Relaxed structures: HfTi3AlN3

A uniaxial stress strained HfTi3AlN3 along [0001]. Positive strain is tensile. Indices refer to the conventional cell of the ordered crystal (P-3m1). The atoms and the rest of the lattice relaxed, so that the only stress is the imposed one.

HfTi3AlN3 (P-3m1), -1% uniaxial strain along [0001], relaxed in LDA (GPAW):
{"group": "P-3m1", "cell": {"a": 3.002, "c": 23.256}, "sites": [["Al", "2d", "1/3", "2/3", 0.2573], ["Hf", "2c", 0, 0, 0.1578], ["N", "1a", 0, 0, 0], ["N", "1b", 0, 0, 0.5], ["N", "2d", "1/3", "2/3", 0.6029], ["N", "2d", "1/3", "2/3", 0.8981], ["Ti", "2c", 0, 0, 0.3501], ["Ti", "2d", "1/3", "2/3", 0.0524], ["Ti", "2d", "1/3", "2/3", 0.4478]]}

HfTi3AlN3 (P-3m1), -0.5% uniaxial strain along [0001], relaxed in LDA (GPAW):
{"group": "P-3m1", "cell": {"a": 2.999, "c": 23.373}, "sites": [["Al", "2d", "1/3", "2/3", 0.2573], ["Hf", "2c", 0, 0, 0.1576], ["N", "1a", 0, 0, 0], ["N", "1b", 0, 0, 0.5], ["N", "2d", "1/3", "2/3", 0.6028], ["N", "2d", "1/3", "2/3", 0.8983], ["Ti", "2c", 0, 0, 0.3502], ["Ti", "2d", "1/3", "2/3", 0.0523], ["Ti", "2d", "1/3", "2/3", 0.4478]]}

HfTi3AlN3 (P-3m1), +0.5% uniaxial strain along [0001], relaxed in LDA (GPAW):
{"group": "P-3m1", "cell": {"a": 2.992, "c": 23.608}, "sites": [["Al", "2d", "1/3", "2/3", 0.2573], ["Hf", "2c", 0, 0, 0.1573], ["N", "1a", 0, 0, 0], ["N", "1b", 0, 0, 0.5], ["N", "2d", "1/3", "2/3", 0.6025], ["N", "2d", "1/3", "2/3", 0.8986], ["Ti", "2c", 0, 0, 0.3506], ["Ti", "2d", "1/3", "2/3", 0.0522], ["Ti", "2d", "1/3", "2/3", 0.4479]]}

HfTi3AlN3 (P-3m1), +1% uniaxial strain along [0001], relaxed in LDA (GPAW):
{"group": "P-3m1", "cell": {"a": 2.989, "c": 23.725}, "sites": [["Al", "2d", "1/3", "2/3", 0.2573], ["Hf", "2c", 0, 0, 0.1571], ["N", "1a", 0, 0, 0], ["N", "1b", 0, 0, 0.5], ["N", "2d", "1/3", "2/3", 0.6024], ["N", "2d", "1/3", "2/3", 0.8988], ["Ti", "2c", 0, 0, 0.3509], ["Ti", "2d", "1/3", "2/3", 0.0522], ["Ti", "2d", "1/3", "2/3", 0.448]]}

HfTi3AlN3 (P-3m1), +1% uniaxial strain along [0001], other dimensions held, relaxed in LDA (GPAW):
{"group": "P-3m1", "cell": {"a": 2.995, "c": 23.725}, "sites": [["Al", "2d", "1/3", "2/3", 0.2573], ["Hf", "2c", 0, 0, 0.157], ["N", "1a", 0, 0, 0], ["N", "1b", 0, 0, 0.5], ["N", "2d", "1/3", "2/3", 0.6024], ["N", "2d", "1/3", "2/3", 0.8988], ["Ti", "2c", 0, 0, 0.3509], ["Ti", "2d", "1/3", "2/3", 0.0522], ["Ti", "2d", "1/3", "2/3", 0.448]]}
